Relaxed structures: La4Pd2Ag5

One point defect at a time was put into La4Pd2Ag5: Ag vacancy (site 3 of 3); La vacancy (next to 6 Ag and 4 Pd). The perfect cell has 33 atoms. Its lattice was held, and the atoms relaxed.

La4Pd2Ag5 (P-1), relaxed in r2SCAN:
{"group": "P-1", "cell": {"a": 3.977, "b": 7.502, "c": 9.238, "alpha": 94.82, "beta": 90.0, "gamma": 90.0}, "sites": [["Ag", "1d", 0.5, 0, 0], ["Ag", "2i", 0.4994, 0.321, 0.8576], ["Ag", "2i", 0.4996, 0.9554, 0.6853], ["La", "2i", 0.0006, 0.2558, 0.5709], ["La", "2i", 0.0007, 0.6915, 0.8625], ["Pd", "2i", 0.4993, 0.4277, 0.3562]]}

La4Pd2Ag5 (P-1), relaxed in PBEsol:
{"group": "P-1", "cell": {"a": 3.967, "b": 7.402, "c": 8.975, "alpha": 85.57, "beta": 90.0, "gamma": 90.0}, "sites": [["Ag", "1d", 0.5, 0, 0], ["Ag", "2i", 0.4993, 0.6708, 0.8624], ["Ag", "2i", 0.4996, 0.0431, 0.6783], ["La", "2i", 0.0002, 0.7425, 0.5771], ["La", "2i", 0.0004, 0.3021, 0.8627], ["Pd", "2i", 0.4998, 0.5762, 0.3567]]}

La4Pd2Ag5 (P-1), relaxed in r2SCAN+D3(BJ):
{"group": "P-1", "cell": {"a": 3.937, "b": 7.452, "c": 9.176, "alpha": 94.84, "beta": 90.0, "gamma": 90.0}, "sites": [["Ag", "1d", 0.5, 0, 0], ["Ag", "2i", 0.4996, 0.3214, 0.8579], ["Ag", "2i", 0.4997, 0.9561, 0.6857], ["La", "2i", 0.0005, 0.6914, 0.8637], ["La", "2i", 0.0007, 0.2547, 0.5717], ["Pd", "2i", 0.4996, 0.427, 0.3564]]}

A neutral Ag vacancy (site 3 of 3) in La4Pd2Ag5 (P-1), 33-atom cell, relaxed in r2SCAN:
32
Lattice="7.5016 -3.977 -0.0884 -0.6677 3.977 9.214 -7.5016 -7.9541 0.0884" pbc="T T T"
Ag -0.13 -9.7 0.114
La 1.996 -3.953 1.214
Ag -2.722 -9.926 1.335
La -5.539 -7.986 1.293
La 2.256 -7.955 1.32
Ag 4.897 -5.92 1.322
Ag -2.573 -6.03 1.354
Ag 0.02 -6 2.88
Ag 0.051 -9.921 2.974
Ag -0.034 -1.981 2.963
Pd -4.606 -6.044 3.348
Pd 2.83 -5.898 3.306
Pd 2.8 -1.99 3.272
La 5.174 -3.951 3.917
La -2.299 -7.983 3.994
La -2.311 -3.985 4.01
La 1.465 -3.949 5.293
La 1.495 -0.026 5.283
La -6.023 -3.968 5.37
Pd 3.866 -1.989 5.927
Pd -3.661 -6.032 5.983
Pd -3.728 -1.909 6.031
Ag -0.884 -2.009 6.322
Ag -0.801 1.98 6.315
Ag -0.852 -5.931 6.416
Ag 1.74 -5.9 7.938
Ag 1.775 1.942 7.88
La -3.088 -3.976 7.97
Ag 1.884 -2.006 7.953
La 4.672 -0.025 7.985
La -2.796 0.034 8.085
Ag -0.706 -2.232 9.181

A neutral Ag vacancy (site 3 of 3) in La4Pd2Ag5 (P-1), 33-atom cell, relaxed in PBEsol:
32
Lattice="7.4019 -3.9675 -0.0574 -0.6238 3.9675 8.9537 -7.4019 -7.9349 0.0574" pbc="T T T"
Ag -0.198 -9.63 0.215
Ag 4.544 -1.978 1.125
La -5.547 -7.972 1.229
La 1.859 -3.943 1.188
La 2.203 -7.95 1.307
Ag -2.478 -5.999 1.272
Ag 4.766 -5.902 1.261
Ag 0.017 -5.987 2.832
Ag -0.069 -1.963 2.95
Ag 0.107 -9.93 3.025
Pd -4.498 -6.069 3.209
Pd 2.769 -5.862 3.239
Pd 2.721 -1.985 3.21
La -2.237 -7.993 3.789
La -2.293 -3.974 3.845
La 5.091 -3.916 3.755
La -5.899 -3.961 5.238
La 1.449 -3.91 5.238
La 1.524 -0.051 5.215
Pd -3.556 -6.041 5.789
Pd 3.895 -1.982 5.76
Pd -3.694 -1.866 5.876
Ag -0.896 -1.973 5.996
Ag -0.717 1.962 6.083
Ag -0.806 -5.915 6.193
La -2.99 -3.952 7.719
Ag 1.847 1.935 7.708
Ag 1.69 -5.907 7.754
Ag 2.076 -1.986 7.847
La 4.758 -0.024 7.782
La -2.642 0.036 7.855
Ag -0.587 -2.272 8.807
